Crystal record: MgLa2SiSe6 (R-3)

MgLa2SiSe6 was modelled from MgLa2SiO6 (R-3) by replacing O by Se.

VASP relaxed the cell in r2SCAN, with PBE PAW potentials (Mg, Si, Se, La), a 520 eV cutoff, Gaussian smearing of 0.02 eV. A copy was also relaxed with the hybrid HSE06 (VASP), PBEsol (Quantum ESPRESSO) and the machine-learned potential SevenNet-0.

Computing times, on virtual CPUs of a shared Intel Xeon server
Method | k-points | One run
r2SCAN (VASP) | 5×5×5 | not given
PBEsol (Quantum ESPRESSO) | 5×5×5 | 2.8 min on 4 CPUs
sX-LDA (VASP) | 3×3×3 | not given
HSE06 (VASP) | 3×3×3 | not given
SevenNet-0 | n/a | under 1 s on 1 CPU
One run is the wall time to compute the 10-atom cell from scratch, at fixed geometry with those k-points, plus any analysis of its bands, orbitals and charges, which differs between methods. Semilocal runs correct the energies, forces and stresses of HSE06 (VASP) for a coarse k-mesh, and a single run's time leaves them out.

The HSE06 k-mesh is coarse, which can put its gap about 0.05 eV off.

data_MgLa2SiSe6
_symmetry_space_group_name_H-M 'R-3'
_symmetry_Int_Tables_number 148
_cell_length_a 7.242
_cell_length_b 7.242
_cell_length_c 16.17
_cell_angle_alpha 90
_cell_angle_beta 90
_cell_angle_gamma 120
loop_
_atom_site_label
_atom_site_fract_x
_atom_site_fract_y
_atom_site_fract_z
Se1 0.0263 0.424 0.2524
Mg1 0 0 0
Si1 0 0 0.5
La1 0 0 0.2589

La has 6 Se at 2.98 to 3.23 Å; Mg has 6 Se at 2.69 Å; Si has 6 Se at 2.46 Å.

Band gap (eV): r2SCAN gives 0.88, HSE06 gives 1.32, PBEsol gives 0.69
Formation energy (eV/atom): r2SCAN gives −1.447, HSE06 gives −1.412, PBEsol gives −1.257, SevenNet-0 gives −1.223
Volume per atom (Å³): r2SCAN gives 24.48, HSE06 gives 24.25, PBEsol gives 23.58, SevenNet-0 gives 25.75
Harmonic-mean electron mass (m_e): r2SCAN gives 0.568
Harmonic-mean hole mass (m_e): r2SCAN gives 0.46
Highest TO phonon at Γ (cm⁻¹): SevenNet-0 gives 258

In r2SCAN the gap is direct; the valence edge is mainly Se p. LDA in the program VASP disagrees on the harmonic-mean electron mass, giving 0.738 m_e.

At 0 K, r2SCAN finds almost no stiffness against one strain.